Crystal record: TiMoIrSi3 (Amm2)

This crystal was derived from TiMoNiSi3 (Amm2; itself made from TiSi2 by substitution) by replacing Ni by Ir.

Structure relaxed by PBEsol in the program VASP.

Computing times, on virtual CPUs of a shared Intel Xeon server
Method | k-points | One run
PBEsol (VASP) | 9×10×9 | 1.8 min on 1 CPU
OFR2 (VASP) | 9×10×9 | 1.9 min on 2 CPUs
One run is the wall time to compute the 6-atom cell from scratch, at fixed geometry with those k-points, plus any analysis of its bands, orbitals and charges, which differs between methods.

A machine-learned potential finds that this structure, once disturbed, distorts and gains at least 8 meV per atom. The density of states is a broadened average over interpolated bands, and can be 20% or more from the value at the Fermi level itself.

Property | PBEsol
Formation energy (eV/atom) | −0.438
Volume per atom (Å³) | 13.97
Density of states at E_F (states/eV per atom) | 0.60

It has no band gap in PBEsol, and the states at the Fermi level are mainly Ti d, Mo d and Ir d. The machine-learned potential MACE-MPA-0 has no result, as it relaxes the crystal to another structure.

data_TiMoIrSi3
_symmetry_space_group_name_H-M 'Amm2'
_symmetry_Int_Tables_number 38
_cell_length_a 3.226
_cell_length_b 4.078
_cell_length_c 12.747
_cell_angle_alpha 90
_cell_angle_beta 90
_cell_angle_gamma 90
loop_
_atom_site_label
_atom_site_fract_x
_atom_site_fract_y
_atom_site_fract_z
Si1 0 0 0.4343
Si2 0.5 0 0.262
Si3 0 0 0.7411
Ti1 0 0 0.092
Ir1 0.5 0 0.5725
Mo1 0.5 0 0.8981